Relaxed structures: Ti

Shear strain was applied to pure Ti between [11-20] and [0001]. The strain is the decrease of the right angle between them, in hundredths of a radian. Only the atoms relaxed in the strained cells.

Ti (P6/mmm), +0.75% shear strain between [11-20] and [0001], relaxed in PBEsol (our DFT code):
{"group": "C2/m", "cell": {"a": 4.515, "b": 7.821, "c": 2.799, "beta": 90.43}, "sites": [["Ti", "2a", 0, 0, 0], ["Ti", "4h", 0, 0.3333, 0.5]]}

Ti (P6/mmm), +0.75% shear strain between [11-20] and [0001], relaxed in PBE (GPAW):
{"group": "C2/m", "cell": {"a": 4.573, "b": 7.92, "c": 2.827, "beta": 90.43}, "sites": [["Ti", "2a", 0, 0, 0], ["Ti", "4h", 0, 0.3333, 0.5]]}

Ti (P6/mmm), +0.75% shear strain between [11-20] and [0001], relaxed in r2SCAN (our DFT code):
{"group": "C2/m", "cell": {"a": 4.568, "b": 7.913, "c": 2.825, "beta": 90.43}, "sites": [["Ti", "2a", 0, 0, 0], ["Ti", "4h", 0, 0.3333, 0.5]]}

Ti (P6/mmm), +1.5% shear strain between [11-20] and [0001], relaxed in PBEsol (our DFT code):
{"group": "C2/m", "cell": {"a": 4.515, "b": 7.821, "c": 2.799, "beta": 90.86}, "sites": [["Ti", "2a", 0, 0, 0], ["Ti", "4h", 0, 0.3333, 0.5]]}

Ti (P6/mmm), +1.5% shear strain between [11-20] and [0001], relaxed in PBE (GPAW):
{"group": "C2/m", "cell": {"a": 4.573, "b": 7.92, "c": 2.827, "beta": 90.86}, "sites": [["Ti", "2a", 0, 0, 0], ["Ti", "4h", 0, 0.3333, 0.5]]}

Ti (P6/mmm), +1.5% shear strain between [11-20] and [0001], relaxed in r2SCAN (our DFT code):
{"group": "C2/m", "cell": {"a": 4.568, "b": 7.913, "c": 2.825, "beta": 90.86}, "sites": [["Ti", "2a", 0, 0, 0], ["Ti", "4h", 0, 0.3333, 0.5]]}

Ti (P6/mmm), +2.25% shear strain between [11-20] and [0001], relaxed in PBEsol (our DFT code):
{"group": "C2/m", "cell": {"a": 4.516, "b": 7.821, "c": 2.799, "beta": 91.29}, "sites": [["Ti", "2a", 0, 0, 0], ["Ti", "4h", 0, 0.3333, 0.5]]}

Ti (P6/mmm), +2.25% shear strain between [11-20] and [0001], relaxed in PBE (GPAW):
{"group": "C2/m", "cell": {"a": 4.573, "b": 7.92, "c": 2.827, "beta": 91.29}, "sites": [["Ti", "2a", 0, 0, 0], ["Ti", "4h", 0, 0.3333, 0.5]]}

Ti (P6/mmm), +2.25% shear strain between [11-20] and [0001], relaxed in r2SCAN (our DFT code):
{"group": "C2/m", "cell": {"a": 4.569, "b": 7.913, "c": 2.825, "beta": 91.29}, "sites": [["Ti", "2a", 0, 0, 0], ["Ti", "4h", 0, 0.3333, 0.5]]}
